Relaxed structures: WSeTe

Biaxial strain was applied to WSeTe in the (0001) plane. Positive strain is tensile. The atoms and the rest of the lattice relaxed, so that the only stress is the imposed one.

WSeTe (P-6m2), relaxed in rev-vdW-DF2 (VASP):
{"group": "P-6m2", "cell": {"a": 3.416, "c": 27.221}, "sites": [["Se", "2g", 0, 0, 0.0605], ["Se", "2h", "1/3", "2/3", 0.3109], ["Te", "2g", 0, 0, 0.4312], ["Te", "2h", "1/3", "2/3", 0.1817], ["W", "1c", "1/3", "2/3", 0], ["W", "1d", "1/3", "2/3", 0.5], ["W", "2g", 0, 0, 0.2508]]}

WSeTe (P-6m2), +1% biaxial strain in the (0001) plane, relaxed in rev-vdW-DF2 (VASP):
{"group": "P-6m2", "cell": {"a": 3.45, "c": 27.097}, "sites": [["Se", "2g", 0, 0, 0.0604], ["Se", "2h", "1/3", "2/3", 0.3107], ["Te", "2g", 0, 0, 0.4315], ["Te", "2h", "1/3", "2/3", 0.182], ["W", "1c", "1/3", "2/3", 0], ["W", "1d", "1/3", "2/3", 0.5], ["W", "2g", 0, 0, 0.2508]]}

WSeTe (P-6m2), +2% biaxial strain in the (0001) plane, relaxed in rev-vdW-DF2 (VASP):
{"group": "P-6m2", "cell": {"a": 3.484, "c": 26.951}, "sites": [["Se", "2g", 0, 0, 0.0602], ["Se", "2h", "1/3", "2/3", 0.3107], ["Te", "2g", 0, 0, 0.4316], ["Te", "2h", "1/3", "2/3", 0.1822], ["W", "1c", "1/3", "2/3", 0], ["W", "1d", "1/3", "2/3", 0.5], ["W", "2g", 0, 0, 0.251]]}

WSeTe (P-6m2), +3% biaxial strain in the (0001) plane, relaxed in rev-vdW-DF2 (VASP):
{"group": "P-6m2", "cell": {"a": 3.519, "c": 26.812}, "sites": [["Se", "2g", 0, 0, 0.0601], ["Se", "2h", "1/3", "2/3", 0.3105], ["Te", "2g", 0, 0, 0.4318], ["Te", "2h", "1/3", "2/3", 0.1823], ["W", "1c", "1/3", "2/3", 0], ["W", "1d", "1/3", "2/3", 0.5], ["W", "2g", 0, 0, 0.251]]}

WSeTe (P-6m2), +3% biaxial strain in the (0001) plane, other dimensions held, relaxed in rev-vdW-DF2 (VASP):
{"group": "P-6m2", "cell": {"a": 3.519, "c": 27.222}, "sites": [["Se", "2g", 0, 0, 0.0593], ["Se", "2h", "1/3", "2/3", 0.31], ["Te", "2g", 0, 0, 0.4327], ["Te", "2h", "1/3", "2/3", 0.1836], ["W", "1c", "1/3", "2/3", 0], ["W", "1d", "1/3", "2/3", 0.5], ["W", "2g", 0, 0, 0.2512]]}
